Crystal record: NaLiV3O7 (Fmmm)

The starting structure is that of NaLiTi3O7 (Fmmm), with Ti replaced by V.

VASP relaxed the atoms and the lattice in PBE+U, with PBE PAW potentials (Li_sv, O, Na_pv, V_pv), a 520 eV cutoff, Gaussian smearing of 0.05 eV, U = 3.25 eV on V d and 5×5×5 k-points along the computed cell's own vectors. r2SCAN was run once at that geometry, with no U, from the same starting spins. The spins are collinear and spin–orbit coupling is left out, so no moment has an orbital part. An atom's moment is the part within a sphere round it, so the atoms' moments needn't add up to the cell's. In a test, such moments on V to Ni lay typically 0.2 to 0.4 μB from measured ordered moments. In a test, a search of spin orders like the one below ended with antiparallel spins for three in four known antiferromagnets, and with parallel ones for seven in eight ferromagnets.

Computing times, on virtual CPUs of a shared Intel Xeon server
Method | k-points | Work | Runs | Total CPU time
PBE+U (VASP) | 5×5×5 | 1 cell of 24 atoms, relaxed | 6 | 8.6 h
r2SCAN (VASP) | 5×5×5 | 1 cell of 24 atoms, fixed geometry | 1 | 2.2 h
A total includes any relaxation, mostly from another method's geometry, and further runs for band edges, spin states, other properties or references, whose cells and meshes can differ.

A machine-learned potential finds that the relaxed structure, once disturbed, distorts and gains about 5 meV per atom or more. The PBE+U formation energy is against the pure elements, each relaxed by the same method but with no U on V. It includes the fitted corrections of Wang et al. (2021) that the Materials Project uses: −0.687 eV for each O and −1.700 eV for each V. In a test on known compounds, such values lay typically 0.05 eV per atom from measured enthalpies, and over 0.18 in one case of ten. It doesn't show whether the crystal is stable against other compounds.

The crystal is orthorhombic (Fmmm). Its 24-atom cell in JSON:
{"lattice_angstrom": [[5.8069, 0.0, 0.0], [-2.9034, -5.7493, 0.0], [-2.9034, 0.0, -7.9887]], "species": ["Li", "Li", "O", "O", "O", "O", "O", "O", "O", "O", "O", "O", "O", "O", "O", "O", "Na", "Na", "V", "V", "V", "V", "V", "V"], "fractional": [[0.3158, 0.0, 0.6317], [0.6842, 0.0, 0.3683], [0.1029, 0.736, 0.4698], [0.3669, 0.264, 0.4698], [0.8971, 0.264, 0.5302], [0.6331, 0.736, 0.5302], [0.3673, 0.5, 0.7346], [0.8673, 0.5, 0.7346], [0.6327, 0.5, 0.2654], [0.1327, 0.5, 0.2654], [0.1174, 0.0, 0.7856], [0.6683, 0.0, 0.7856], [0.8826, 0.0, 0.2144], [0.3317, 0.0, 0.2144], [0.1637, 0.3275, 0.0], [0.8363, 0.6725, 0.0], [0.3676, 0.7351, 0.0], [0.6324, 0.2649, 0.0], [0.25, 0.5, 0.5], [0.75, 0.5, 0.5], [0.0116, 0.2463, 0.7769], [0.7653, 0.7537, 0.7769], [0.9884, 0.7537, 0.2231], [0.2347, 0.2463, 0.2231]]}

Spin moments in μB, in the same order of atoms:
PBE+U: 0.00 0.00 −0.02 0.02 −0.02 0.02 −0.04 0.04 0.04 −0.04 0.00 0.00 0.00 0.00 0.00 0.00 0.00 0.00 0.99 −0.99 0.98 −0.98 0.98 −0.98
r2SCAN: 0.00 0.00 −0.02 0.02 −0.02 0.02 −0.05 0.05 0.05 −0.05 0.00 0.00 0.00 0.00 0.00 0.00 0.00 0.00 0.94 −0.94 0.92 −0.92 0.92 −0.92

Property | Method and value
Net spin moment of the 24-atom cell | PBE+U gives 0.00 μB, r2SCAN gives 0.00 μB
Formation energy | PBE+U gives −2.446 eV/atom
Volume | PBE+U gives 11.11 Å³ per atom

In PBE+U the state given has antiparallel spins that cancel, and a gap at the computed k-points. Its spins started with sizes of 3 μB on V. The crystal was first relaxed from a start with parallel spins, and two other patterns of signs were then tried at that geometry. The lower lay 1 meV per atom of V below the first state, so it was relaxed in its turn and is the one given. The first had parallel spins, with a net moment of 6.00 μB for this cell. So small a difference leaves the true order open. The relaxation kept the symmetry of the atoms and their starting spins. Any distortions of under 0.02 Å were then averaged out.